Relaxed structures: PbSn4Te5

One point defect at a time was put into PbSn4Te5: Sn vacancy (site 1 of 2); Sn vacancy (site 2 of 2). The perfect cell has 30 atoms. Its lattice was held, and the atoms relaxed.

PbSn4Te5 (I4/mmm), relaxed in PBE (CP2K):
{"group": "I4/mmm", "cell": {"a": 4.581, "c": 32.372}, "sites": [["Pb", "2a", 0, 0, 0], ["Sn", "4e", 0, 0, 0.2004], ["Sn", "4e", 0, 0, 0.3997], ["Te", "2b", 0, 0, 0.5], ["Te", "4e", 0, 0, 0.1014], ["Te", "4e", 0, 0, 0.3001]]}

A neutral Sn vacancy (site 1 of 2) in PbSn4Te5 (I4/mmm), 30-atom cell, relaxed in r2SCAN (VASP):
29
Lattice="4.5334 4.5334 0 4.5334 -9.0668 0 -2.2667 -2.2667 -16.0088" pbc="T T T"
Te 0 0 -15.965
Sn 0 0 -12.925
Te 2.268 -6.801 -12.785
Te 2.266 -2.266 -12.785
Te 2.267 2.267 -12.792
Sn 4.561 -4.561 -12.736
Sn -0.028 -4.505 -12.736
Sn 2.3 -6.833 -9.595
Te 4.535 -4.535 -9.647
Sn 2.233 -2.233 -9.595
Te 0 0 -9.595
Te 4.532 0.001 -9.647
Sn 2.267 2.267 -9.425
Te 2.27 -6.804 -6.441
Te 2.263 -2.263 -6.441
Te 2.267 2.267 -6.396
Sn 4.555 -4.555 -6.29
Sn 4.512 0.021 -6.29
Sn 0 0 -6.234
Te 4.493 -4.493 -3.29
Te 0 0 -3.308
Te 4.574 -0.041 -3.29
Sn 2.267 -2.267 -3.195
Sn 6.8 -2.267 -3.195
Te 2.274 -2.274 -0.068
Te 6.793 -2.26 -0.068
Pb 0 0 -0.098
Pb 4.561 -4.561 -0.036
Pb 4.506 0.028 -0.036

A neutral Sn vacancy (site 1 of 2) in PbSn4Te5 (I4/mmm), 30-atom cell, relaxed in PBEsol (VASP):
29
Lattice="4.4733 4.4733 0 4.4733 -8.9465 0 -2.2366 -2.2366 -15.7957" pbc="T T T"
Te 0 0 -15.773
Sn 0 0 -12.743
Te 2.24 -6.713 -12.601
Sn -0.023 -4.451 -12.62
Sn 4.496 -4.496 -12.62
Te 2.233 -2.233 -12.601
Te 2.237 2.237 -12.58
Sn 2.261 -6.734 -9.488
Te 4.478 -4.478 -9.482
Sn 2.213 -2.213 -9.488
Te 0 0 -9.455
Te 4.469 0.004 -9.482
Sn 2.237 2.237 -9.301
Te 2.238 -6.711 -6.329
Sn 4.492 -4.492 -6.268
Te 2.235 -2.235 -6.329
Sn 4.455 0.019 -6.268
Te 2.237 2.237 -6.256
Sn 0 0 -6.192
Te 4.45 -4.45 -3.232
Sn 2.244 -2.244 -3.173
Sn 6.703 -2.229 -3.173
Te 0 0 -3.244
Te 4.497 -0.023 -3.232
Pb 4.497 -4.497 -0.058
Pb 0 0 -0.095
Pb 4.45 0.023 -0.058
Te 2.243 -2.243 -0.018
Te 6.704 -2.23 -0.018

A neutral Sn vacancy (site 1 of 2) in PbSn4Te5 (I4/mmm), 30-atom cell, relaxed in PBE (CP2K):
29
Lattice="4.581 4.581 0 4.581 -9.1619 0 -2.2905 -2.2905 -16.1862" pbc="T T T"
Te 0 0 -16.168
Sn 0 0 -13.077
Te 2.294 -6.875 -12.928
Sn -0.026 -4.555 -12.901
Sn 4.607 -4.607 -12.901
Te 2.287 -2.287 -12.928
Te 2.29 2.29 -12.918
Sn 2.32 -6.901 -9.714
Te 4.588 -4.588 -9.738
Sn 2.261 -2.261 -9.714
Te 0 0 -9.704
Te 4.574 0.007 -9.738
Sn 2.29 2.29 -9.506
Te 2.295 -6.876 -6.501
Te 2.286 -2.286 -6.501
Sn 4.59 -4.59 -6.414
Sn 4.572 0.009 -6.414
Te 2.29 2.29 -6.427
Sn 0 0 -6.335
Te 4.554 -4.554 -3.317
Te 0 0 -3.339
Te 4.608 -0.027 -3.317
Sn 2.328 -2.328 -3.236
Sn 6.834 -2.253 -3.236
Te 2.297 -2.297 -0.052
Te 6.865 -2.284 -0.052
Pb 0 0 -0.056
Pb 4.602 -4.602 -0.021
Pb 4.56 0.021 -0.021

A neutral Sn vacancy (site 2 of 2) in PbSn4Te5 (I4/mmm), 30-atom cell, relaxed in r2SCAN (VASP):
29
Lattice="4.5334 4.5334 0 4.5334 -9.0668 0 -2.2667 -2.2667 -16.0088" pbc="T T T"
Te 4.526 -9.06 -15.934
Te 4.54 -4.54 -15.934
Sn 4.504 -4.504 -12.849
Sn 0.029 -0.029 -12.849
Te 2.267 -6.8 -12.715
Te 2.267 -2.267 -12.711
Te 2.266 2.267 -12.715
Sn 0 -4.533 -12.595
Sn 2.244 -6.777 -9.588
Te 4.532 -4.532 -9.551
Te 0.001 -0.001 -9.551
Sn 2.29 2.244 -9.588
Te 4.533 0 -9.544
Sn 2.267 -2.267 -9.446
Sn 4.529 -9.063 -6.422
Te 2.305 -6.839 -6.394
Te 6.761 -6.761 -6.394
Sn 4.538 -4.538 -6.422
Te 2.267 -2.267 -6.406
Sn 2.267 -2.267 -3.358
Sn 6.756 -2.223 -3.362
Sn 2.31 2.223 -3.362
Te 4.533 0 -3.307
Te 4.533 -4.533 -3.243
Te 0.001 -0.001 -3.243
Pb 4.533 0 -0.155
Pb 4.508 -4.508 -0.019
Te 2.267 -2.267 -0.023
Pb 0.025 -0.025 -0.019

A neutral Sn vacancy (site 2 of 2) in PbSn4Te5 (I4/mmm), 30-atom cell, relaxed in PBEsol (VASP):
29
Lattice="4.4733 4.4733 0 4.4733 -8.9465 0 -2.2366 -2.2366 -15.7957" pbc="T T T"
Pb 2.218 -6.691 -15.78
Pb -2.218 -2.256 -15.78
Sn 4.451 -4.451 -12.658
Sn 0.022 -0.022 -12.658
Te 2.232 -6.705 -12.569
Te 2.237 -2.237 -12.581
Te 2.242 2.232 -12.569
Sn 0 -4.473 -12.445
Te 4.466 -4.466 -9.462
Te 0.007 -0.007 -9.462
Sn 2.218 -6.691 -9.413
Te 4.473 0 -9.384
Sn 2.256 2.218 -9.413
Sn 2.237 -2.237 -9.344
Sn 4.46 -8.934 -6.329
Te 2.256 -6.729 -6.323
Te 6.69 -6.69 -6.323
Sn 4.486 -4.486 -6.329
Te 2.237 -2.237 -6.334
Sn 2.237 -2.237 -3.273
Te 4.473 0 -3.31
Te 4.47 -8.944 -3.22
Te 4.476 -4.476 -3.22
Sn 6.677 -2.204 -3.227
Sn 2.27 2.204 -3.227
Pb 4.473 0 -0.161
Te 6.704 -6.704 0
Te 2.237 -2.237 -0.007
Te 6.716 -2.243 0

A neutral Sn vacancy (site 2 of 2) in PbSn4Te5 (I4/mmm), 30-atom cell, relaxed in PBE (CP2K):
29
Lattice="4.581 4.581 0 4.581 -9.1619 0 -2.2905 -2.2905 -16.1862" pbc="T T T"
Te 4.575 -9.156 -16.179
Pb 2.271 -6.852 -16.17
Te 4.587 -4.587 -16.179
Pb -2.271 -2.31 -16.17
Sn 4.555 -4.555 -12.976
Sn 0.026 -0.026 -12.976
Te 2.287 -6.868 -12.886
Te 2.29 -2.29 -12.894
Te 2.294 2.287 -12.886
Sn 0 -4.581 -12.723
Sn 2.279 -6.86 -9.666
Te 4.575 -4.575 -9.692
Te 0.006 -0.006 -9.692
Sn 2.302 2.279 -9.666
Sn 2.29 -2.29 -9.572
Te 4.581 0 -9.632
Sn 4.541 -9.122 -6.488
Te 2.316 -6.897 -6.475
Te 6.846 -6.846 -6.475
Sn 4.621 -4.621 -6.488
Te 2.29 -2.29 -6.494
Te 4.581 0 -3.38
Te 4.58 -9.161 -3.293
Te 4.582 -4.582 -3.293
Sn 2.29 -2.29 -3.326
Sn 6.843 -2.262 -3.301
Sn 2.319 2.262 -3.301
Pb 4.581 0 -0.18
Te 2.29 -2.29 -0.033
